Relaxed structures: TiCo2

The amount of Be in TiCo2 was varied, by putting it in place of one Co atom in cells of 24 and 6 atoms. In each cell the atoms and the lattice relaxed.

Be substituting for Co in TiCo2 (Fd-3m), 6.25% Be, relaxed in r2SCAN (our DFT code):
{"group": "R-3m", "cell": {"a": 9.345, "c": 11.208}, "sites": [["Be", "3b", 0, 0, 0.5], ["Co", "9d", 0, 0.5, 0.5], ["Co", "18f", 0, 0.2499, 0], ["Co", "18h", 0.0835, 0.1669, 0.6626], ["Ti", "6c", 0, 0, 0.1256], ["Ti", "18h", 0, 0.5, 0.8742]]}

Be substituting for Co in TiCo2 (Fd-3m), 6.25% Be, relaxed in PBEsol (our DFT code):
{"group": "R-3m", "cell": {"a": 9.304, "c": 11.169}, "sites": [["Be", "3b", 0, 0, 0.5], ["Co", "9d", 0, 0.5, 0.5], ["Co", "18f", 0, 0.2501, 0], ["Co", "18h", 0.0834, 0.1668, 0.6624], ["Ti", "6c", 0, 0, 0.1254], ["Ti", "18h", 0.0005, 0.5002, 0.8745]]}

Be substituting for Co in TiCo2 (Fd-3m), 6.25% Be, relaxed in HSE06 (our DFT code):
{"group": "R-3m", "cell": {"a": 9.335, "c": 11.072}, "sites": [["Be", "3b", 0, 0, 0.5], ["Co", "9d", 0, 0.5, 0.5], ["Co", "18f", 0, 0.2494, 0], ["Co", "18h", 0.0836, 0.1673, 0.66], ["Ti", "6c", 0, 0, 0.1272], ["Ti", "18h", 0.0007, 0.5003, 0.1269]]}

Be substituting for Co in TiCo2 (Fd-3m), 25% Be, relaxed in r2SCAN (our DFT code):
{"group": "R-3m", "cell": {"a": 4.764, "c": 10.496}, "sites": [["Be", "3a", 0, 0, 0], ["Co", "9d", 0, 0.5, 0.5], ["Ti", "6c", 0, 0, 0.3717]]}

Be substituting for Co in TiCo2 (Fd-3m), 25% Be, relaxed in PBEsol (our DFT code):
{"group": "R-3m", "cell": {"a": 4.734, "c": 10.478}, "sites": [["Be", "3a", 0, 0, 0], ["Co", "9d", 0, 0.5, 0.5], ["Ti", "6c", 0, 0, 0.3723]]}

Be substituting for Co in TiCo2 (Fd-3m), 25% Be, relaxed in LDA (GPAW):
{"group": "R-3m", "cell": {"a": 4.695, "c": 10.372}, "sites": [["Be", "3a", 0, 0, 0], ["Co", "9d", 0, 0.5, 0.5], ["Ti", "6c", 0, 0, 0.3725]]}

Be substituting for Co in TiCo2 (Fd-3m), 25% Be, relaxed in HSE06 (our DFT code):
{"group": "R-3m", "cell": {"a": 4.825, "c": 10.112}, "sites": [["Be", "3a", 0, 0, 0], ["Co", "9d", 0, 0.5, 0.5], ["Ti", "6c", 0, 0, 0.3672]]}
